Relaxed structures: V4ZnGeC2

Films of V4ZnGeC2 with (11-20) faces were cut to different thicknesses. Each has the bulk's composition, and bare surfaces. Indices refer to the conventional cell of the ordered crystal (P-6m2). The in-plane lattice was held at the bulk's, and all atoms relaxed.

V4ZnGeC2 (P-6m2), relaxed in PBEsol:
{"group": "P-6m2", "cell": {"a": 2.929, "c": 12.488}, "sites": [["C", "2i", "2/3", "1/3", 0.2536], ["Ge", "1d", "1/3", "2/3", 0.5], ["V", "2g", 0, 0, 0.3416], ["V", "2h", "1/3", "2/3", 0.1703], ["Zn", "1a", 0, 0, 0]]}

V4ZnGeC2 (P-6m2), relaxed in r2SCAN+rVV10:
{"group": "P-6m2", "cell": {"a": 2.943, "c": 12.495}, "sites": [["C", "2i", "2/3", "1/3", 0.2537], ["Ge", "1d", "1/3", "2/3", 0.5], ["V", "2g", 0, 0, 0.3422], ["V", "2h", "1/3", "2/3", 0.1703], ["Zn", "1a", 0, 0, 0]]}

The (11-20) surface of V4ZnGeC2 (P-6m2), 4.4 Å film, relaxed in r2SCAN:
24
Lattice="12.5274 0 0 0 5.1116 0 0 0 15.9288" pbc="T T F"
C 3.125 4.269 6.509
C 9.402 4.269 6.509
Ge 6.264 1.072 6.636
Zn 0 2.447 6.575
V 1.843 0.593 6.827
V 10.684 0.593 6.827
V 4.322 2.772 6.822
V 8.206 2.772 6.822
V 4.203 0.078 7.964
V 8.324 0.078 7.964
C 3.089 1.689 7.964
C 9.438 1.689 7.964
V 2.117 3.387 7.964
V 10.411 3.387 7.964
Ge 6.264 3.79 7.964
Zn 0 4.552 7.964
V 1.843 0.593 9.102
V 10.684 0.593 9.102
V 4.322 2.772 9.107
V 8.206 2.772 9.107
Ge 6.264 1.072 9.292
Zn 0 2.447 9.354
C 3.125 4.269 9.42
C 9.402 4.269 9.42

The (11-20) surface of V4ZnGeC2 (P-6m2), 4.4 Å film, relaxed in PBEsol:
24
Lattice="12.488 0 0 0 5.0729 0 0 0 15.9288" pbc="T T F"
C 3.114 4.235 6.514
C 9.374 4.235 6.514
Ge 6.244 1.056 6.638
Zn 0 2.453 6.569
V 1.847 0.603 6.827
V 10.641 0.603 6.827
V 4.301 2.734 6.823
V 8.187 2.734 6.823
V 4.191 0.065 7.964
V 8.297 0.065 7.964
C 3.08 1.673 7.964
C 9.408 1.673 7.964
V 2.102 3.365 7.964
V 10.386 3.365 7.964
Ge 6.244 3.731 7.964
Zn 0 4.561 7.964
V 1.847 0.603 9.101
V 10.641 0.603 9.101
V 4.301 2.734 9.106
V 8.187 2.734 9.106
Ge 6.244 1.056 9.291
Zn 0 2.453 9.36
C 3.114 4.235 9.415
C 9.374 4.235 9.415

The (11-20) surface of V4ZnGeC2 (P-6m2), 4.4 Å film, relaxed in r2SCAN+rVV10:
24
Lattice="12.4951 0 0 0 5.098 0 0 0 15.9288" pbc="T T F"
C 3.114 4.258 6.506
C 9.381 4.258 6.506
Ge 6.248 1.063 6.637
Zn 0 2.452 6.573
V 1.833 0.595 6.823
V 10.662 0.595 6.823
V 4.31 2.761 6.82
V 8.185 2.761 6.82
V 4.19 0.077 7.964
V 8.305 0.077 7.964
C 3.078 1.683 7.964
C 9.417 1.683 7.964
V 2.107 3.376 7.964
V 10.388 3.376 7.964
Ge 6.248 3.777 7.964
Zn 0 4.545 7.964
V 1.833 0.595 9.105
V 10.662 0.595 9.105
V 4.31 2.761 9.109
V 8.185 2.761 9.109
Ge 6.248 1.063 9.292
Zn 0 2.452 9.356
C 3.114 4.258 9.423
C 9.381 4.258 9.423

The (11-20) surface of V4ZnGeC2 (P-6m2), 5.9 Å film, relaxed in r2SCAN:
32
Lattice="12.5274 0 0 0 5.1116 0 0 0 17.3931" pbc="T T F"
Ge 6.264 1.173 6.238
V 4.204 2.619 6.5
V 8.323 2.619 6.5
C 3.187 4.262 6.504
C 9.34 4.262 6.504
V 2.25 0.804 6.619
V 10.277 0.804 6.619
Zn 0 2.228 7.102
Zn 0 4.903 7.721
Ge 6.264 3.371 7.764
V 4.411 0.034 7.905
V 8.116 0.034 7.905
C 3.323 1.753 7.985
C 9.204 1.753 7.985
V 2.207 3.434 8.023
V 10.32 3.434 8.023
V 2.207 0.878 9.371
V 10.32 0.878 9.371
C 3.323 4.309 9.409
C 9.204 4.309 9.409
V 4.411 2.59 9.488
V 8.116 2.59 9.488
Ge 6.264 0.815 9.629
Zn 0 2.347 9.672
Zn 0 4.783 10.291
V 2.25 3.36 10.774
V 10.277 3.36 10.774
V 4.204 0.063 10.893
V 8.323 0.063 10.893
C 3.187 1.706 10.89
C 9.34 1.706 10.89
Ge 6.264 3.729 11.155

The (11-20) surface of V4ZnGeC2 (P-6m2), 5.9 Å film, relaxed in PBEsol:
32
Lattice="12.488 0 0 0 5.0729 0 0 0 17.3931" pbc="T T F"
Ge 6.244 1.105 6.331
V 4.209 2.606 6.536
V 8.279 2.606 6.536
C 3.17 4.232 6.51
C 9.318 4.232 6.51
V 2.224 0.795 6.627
V 10.265 0.795 6.627
Zn 0 2.225 7.093
Zn 0 4.875 7.724
Ge 6.244 3.375 7.79
V 4.365 0.032 7.928
V 8.123 0.032 7.928
C 3.285 1.737 7.981
C 9.203 1.737 7.981
V 2.184 3.409 8.027
V 10.304 3.409 8.027
V 2.184 0.873 9.366
V 10.304 0.873 9.366
C 3.285 4.274 9.413
C 9.203 4.274 9.413
V 4.365 2.568 9.465
V 8.123 2.568 9.465
Ge 6.244 0.839 9.603
Zn 0 2.339 9.669
Zn 0 4.761 10.3
V 2.224 3.331 10.766
V 10.265 3.331 10.766
V 4.209 0.07 10.858
V 8.279 0.07 10.858
C 3.17 1.695 10.884
C 9.318 1.695 10.884
Ge 6.244 3.641 11.063

The (11-20) surface of V4ZnGeC2 (P-6m2), 5.9 Å film, relaxed in r2SCAN+rVV10:
32
Lattice="12.4951 0 0 0 5.098 0 0 0 17.3931" pbc="T T F"
Ge 6.248 1.156 6.244
V 4.195 2.61 6.5
V 8.3 2.61 6.5
C 3.177 4.252 6.506
C 9.318 4.252 6.506
V 2.24 0.805 6.615
V 10.256 0.805 6.615
Zn 0 2.225 7.105
Zn 0 4.895 7.726
Ge 6.248 3.36 7.768
V 4.402 0.035 7.908
V 8.093 0.035 7.908
C 3.312 1.748 7.984
C 9.183 1.748 7.984
V 2.196 3.425 8.024
V 10.299 3.425 8.024
V 2.196 0.876 9.369
V 10.299 0.876 9.369
C 3.312 4.297 9.409
C 9.183 4.297 9.409
V 4.402 2.584 9.485
V 8.093 2.584 9.485
Ge 6.248 0.811 9.625
Zn 0 2.346 9.667
Zn 0 4.774 10.288
V 2.24 3.354 10.778
V 10.256 3.354 10.778
V 4.195 0.061 10.893
V 8.3 0.061 10.893
C 3.177 1.703 10.887
C 9.318 1.703 10.887
Ge 6.248 3.705 11.149

The (11-20) surface of V4ZnGeC2 (P-6m2), 7.3 Å film, relaxed in r2SCAN:
40
Lattice="12.5274 0 0 0 5.1116 0 0 0 18.8575" pbc="T T F"
Ge 6.264 1.168 6.194
V 4.172 2.593 6.492
V 8.356 2.593 6.492
C 3.158 4.243 6.493
C 9.369 4.243 6.493
V 2.191 0.771 6.631
V 10.337 0.771 6.631
Zn 0 2.273 6.934
Ge 6.264 3.381 7.693
V 4.393 0.04 7.871
V 8.134 0.04 7.871
C 3.266 1.729 7.97
C 9.262 1.729 7.97
V 2.185 3.431 8
V 10.342 3.431 8
Zn 0 5.001 8.084
V 2.236 0.861 9.429
Ge 6.264 0.862 9.429
V 10.292 0.861 9.429
Zn 0 2.495 9.429
V 4.354 2.575 9.429
V 8.174 2.575 9.429
C 3.325 4.305 9.429
C 9.202 4.305 9.429
Zn 0 5.001 10.774
C 3.266 1.729 10.888
C 9.262 1.729 10.888
V 2.185 3.431 10.857
V 10.342 3.431 10.857
V 4.393 0.04 10.987
V 8.134 0.04 10.987
Ge 6.264 3.381 11.164
Zn 0 2.273 11.924
V 2.191 0.771 12.227
V 10.337 0.771 12.227
V 4.172 2.593 12.366
V 8.356 2.593 12.366
C 3.158 4.243 12.364
C 9.369 4.243 12.364
Ge 6.264 1.168 12.663

The (11-20) surface of V4ZnGeC2 (P-6m2), 7.3 Å film, relaxed in PBEsol:
40
Lattice="12.488 0 0 0 5.0729 0 0 0 18.8575" pbc="T T F"
Ge 6.244 1.094 6.297
V 4.19 2.589 6.544
V 8.298 2.589 6.544
C 3.156 4.216 6.497
C 9.332 4.216 6.497
V 2.143 0.734 6.661
V 10.345 0.734 6.661
Zn 0 2.301 6.911
Ge 6.244 3.378 7.74
V 4.348 0.037 7.903
V 8.14 0.037 7.903
C 3.229 1.713 7.967
C 9.259 1.713 7.967
V 2.165 3.411 8.001
V 10.323 3.411 8.001
Zn 0 4.975 8.074
V 2.205 0.855 9.429
Ge 6.244 0.87 9.429
V 10.283 0.855 9.429
Zn 0 2.493 9.429
V 4.308 2.552 9.429
V 8.18 2.552 9.429
C 3.282 4.268 9.429
C 9.206 4.268 9.429
Zn 0 4.975 10.784
C 3.229 1.713 10.891
C 9.259 1.713 10.891
V 2.165 3.411 10.857
V 10.323 3.411 10.857
V 4.348 0.037 10.954
V 8.14 0.037 10.954
Ge 6.244 3.378 11.117
Zn 0 2.301 11.947
V 2.143 0.734 12.196
V 10.345 0.734 12.196
V 4.19 2.589 12.313
V 8.298 2.589 12.313
C 3.156 4.216 12.361
C 9.332 4.216 12.361
Ge 6.244 1.094 12.561

The (11-20) surface of V4ZnGeC2 (P-6m2), 7.3 Å film, relaxed in r2SCAN+rVV10:
40
Lattice="12.4951 0 0 0 5.098 0 0 0 18.8575" pbc="T T F"
Ge 6.248 1.152 6.202
V 4.163 2.585 6.493
V 8.332 2.585 6.493
C 3.148 4.233 6.495
C 9.347 4.233 6.495
V 2.178 0.772 6.63
V 10.317 0.772 6.63
Zn 0 2.276 6.938
Ge 6.248 3.368 7.699
V 4.383 0.038 7.874
V 8.112 0.038 7.874
C 3.256 1.724 7.971
C 9.24 1.724 7.971
V 2.175 3.423 8.003
V 10.32 3.423 8.003
Zn 0 4.991 8.089
V 2.224 0.86 9.429
Ge 6.248 0.856 9.429
V 10.271 0.86 9.429
Zn 0 2.491 9.429
V 4.346 2.569 9.429
V 8.149 2.569 9.429
C 3.315 4.293 9.429
C 9.18 4.293 9.429
Zn 0 4.991 10.769
C 3.256 1.724 10.887
C 9.24 1.724 10.887
V 2.175 3.423 10.855
V 10.32 3.423 10.855
V 4.383 0.038 10.984
V 8.112 0.038 10.984
Ge 6.248 3.368 11.158
Zn 0 2.276 11.92
V 2.178 0.772 12.228
V 10.317 0.772 12.228
V 4.163 2.585 12.364
V 8.332 2.585 12.364
C 3.148 4.233 12.362
C 9.347 4.233 12.362
Ge 6.248 1.152 12.656
